Relaxed structures: Ga4PAs3

In Ga4PAs3, one As atom in 12 (site 1 of 3) was replaced by Sn or Bi. All runs used one cell of 32 atoms, in which the atoms and the lattice relaxed.

Ga4PAs3 (R3m), relaxed in MS2 (VASP):
{"group": "R3m", "cell": {"a": 3.964, "c": 38.753}, "sites": [["As", "3a", 0, 0, 0.1867], ["As", "3a", 0, 0, 0.6883], ["As", "3a", 0, 0, 0.9371], ["Ga", "3a", 0, 0, 0.2494], ["Ga", "3a", 0, 0, 0.4989], ["Ga", "3a", 0, 0, 0.7518], ["Ga", "3a", 0, 0, 0.9998], ["P", "3a", 0, 0, 0.4379]]}

Sn substituting for As (site 1 of 3) in Ga4PAs3 (R3m), 1 in 12, spin-polarized, relaxed in PBEsol (VASP):
{"group": "R3m", "cell": {"a": 7.944, "c": 39.252}, "sites": [["As", "3a", 0, 0, 0.189], ["As", "3a", 0, 0, 0.6865], ["As", "9b", 0.0035, 0.5018, 0.6854], ["As", "9b", 0.167, 0.3339, 0.7711], ["As", "9b", 0.1679, 0.3359, 0.5232], ["Ga", "3a", 0, 0, 0.252], ["Ga", "3a", 0, 0, 0.5038], ["Ga", "3a", 0, 0, 0.7492], ["Ga", "3a", 0, 0, 0.9965], ["Ga", "9b", 0.0101, 0.505, 0.7474], ["Ga", "9b", 0.1667, 0.3334, 0.8342], ["Ga", "9b", 0.1669, 0.3337, 0.3312], ["Ga", "9b", 0.1676, 0.3353, 0.5855], ["P", "3a", 0, 0, 0.9373], ["P", "9b", 0.1668, 0.3337, 0.2709], ["Sn", "3a", 0, 0, 0.4392]]}

Sn substituting for As (site 1 of 3) in Ga4PAs3 (R3m), 1 in 12, spin-polarized, relaxed in MS2 (VASP):
{"group": "R3m", "cell": {"a": 7.938, "c": 39.203}, "sites": [["As", "3a", 0, 0, 0.3137], ["As", "3a", 0, 0, 0.811], ["As", "9b", 0.0002, 0.5001, 0.5621], ["As", "9b", 0.0028, 0.5014, 0.8101], ["As", "9b", 0.168, 0.336, 0.648], ["Ga", "3a", 0, 0, 0.0029], ["Ga", "3a", 0, 0, 0.2508], ["Ga", "3a", 0, 0, 0.4957], ["Ga", "3a", 0, 0, 0.7481], ["Ga", "9b", 0.0003, 0.5001, 0.0025], ["Ga", "9b", 0.0003, 0.5002, 0.4988], ["Ga", "9b", 0.0034, 0.5017, 0.748], ["Ga", "9b", 0.1725, 0.345, 0.5861], ["P", "3a", 0, 0, 0.0622], ["P", "9b", 0.0004, 0.5002, 0.0627], ["Sn", "3a", 0, 0, 0.5607]]}

Bi substituting for As (site 1 of 3) in Ga4PAs3 (R3m), 1 in 12, relaxed in PBEsol (VASP):
{"group": "R3m", "cell": {"a": 7.987, "c": 39.083}, "sites": [["As", "3a", 0, 0, 0.3138], ["As", "3a", 0, 0, 0.8111], ["As", "9b", 0.0044, 0.5022, 0.8104], ["As", "9b", 0.1668, 0.3336, 0.896], ["As", "9b", 0.1682, 0.3365, 0.648], ["Bi", "3a", 0, 0, 0.5617], ["Ga", "3a", 0, 0, 0.0031], ["Ga", "3a", 0, 0, 0.251], ["Ga", "3a", 0, 0, 0.4942], ["Ga", "3a", 0, 0, 0.7479], ["Ga", "9b", 0.0001, 0.5001, 0.0019], ["Ga", "9b", 0.0014, 0.5007, 0.4995], ["Ga", "9b", 0.002, 0.501, 0.7477], ["Ga", "9b", 0.1754, 0.3507, 0.5856], ["P", "3a", 0, 0, 0.0627], ["P", "9b", 0.0002, 0.5001, 0.0625]]}
